Relaxed structures: La3Re2O10

Biaxial strain was applied to La3Re2O10 in the (001) plane. Positive strain is tensile. The atoms and the rest of the lattice relaxed, so that the only stress is the imposed one.

La3Re2O10 (C2/m), spin-polarized, relaxed in PBE (VASP):
{"group": "C2/m", "cell": {"a": 7.943, "b": 7.869, "c": 7.224, "beta": 114.82}, "sites": [["La", "2a", 0, 0, 0], ["La", "4h", 0, 0.2567, 0.5], ["O", "4i", 0.0953, 0, 0.7186], ["O", "4i", 0.1488, 0.5, 0.9071], ["O", "4i", 0.1665, 0.5, 0.4686], ["O", "8j", 0.1327, 0.262, 0.2124], ["Re", "4i", 0.1327, 0.5, 0.1742]]}

La3Re2O10 (C2/m), -0.75% biaxial strain in the (001) plane, spin-polarized, relaxed in PBE (VASP):
{"group": "C2/m", "cell": {"a": 7.883, "b": 7.81, "c": 7.283, "beta": 114.57}, "sites": [["La", "2a", 0, 0, 0], ["La", "4h", 0, 0.2554, 0.5], ["O", "4i", 0.0941, 0, 0.7188], ["O", "4i", 0.1506, 0.5, 0.9092], ["O", "4i", 0.1665, 0.5, 0.4655], ["O", "8j", 0.1329, 0.2609, 0.2124], ["Re", "4i", 0.1325, 0.5, 0.1729]]}

La3Re2O10 (C2/m), -1.5% biaxial strain in the (001) plane, spin-polarized, relaxed in PBE (VASP):
{"group": "C2/m", "cell": {"a": 7.823, "b": 7.751, "c": 7.344, "beta": 114.34}, "sites": [["La", "2a", 0, 0, 0], ["La", "4h", 0, 0.2542, 0.5], ["O", "4i", 0.0927, 0, 0.7191], ["O", "4i", 0.1523, 0.5, 0.9111], ["O", "4i", 0.1666, 0.5, 0.4626], ["O", "8j", 0.1334, 0.2598, 0.2126], ["Re", "4i", 0.1324, 0.5, 0.1717]]}

La3Re2O10 (C2/m), -2.25% biaxial strain in the (001) plane, spin-polarized, relaxed in PBE (VASP):
{"group": "C2/m", "cell": {"a": 7.764, "b": 7.692, "c": 7.405, "beta": 114.13}, "sites": [["La", "2a", 0, 0, 0], ["La", "4h", 0, 0.2531, 0.5], ["O", "4i", 0.0912, 0, 0.7194], ["O", "4i", 0.1538, 0.5, 0.9129], ["O", "4i", 0.1669, 0.5, 0.4599], ["O", "8j", 0.1341, 0.2586, 0.2128], ["Re", "4i", 0.1325, 0.5, 0.1704]]}

La3Re2O10 (C2/m), -2.25% biaxial strain in the (001) plane, other dimensions held, spin-polarized, relaxed in PBE (VASP):
{"group": "C2/m", "cell": {"a": 7.764, "b": 7.692, "c": 7.196, "beta": 114.32}, "sites": [["La", "2a", 0, 0, 0], ["La", "4h", 0, 0.2552, 0.5], ["O", "4i", 0.0907, 0, 0.7188], ["O", "4i", 0.1502, 0.5, 0.9043], ["O", "4i", 0.1726, 0.5, 0.4688], ["O", "8j", 0.1357, 0.2584, 0.2133], ["Re", "4i", 0.134, 0.5, 0.1728]]}
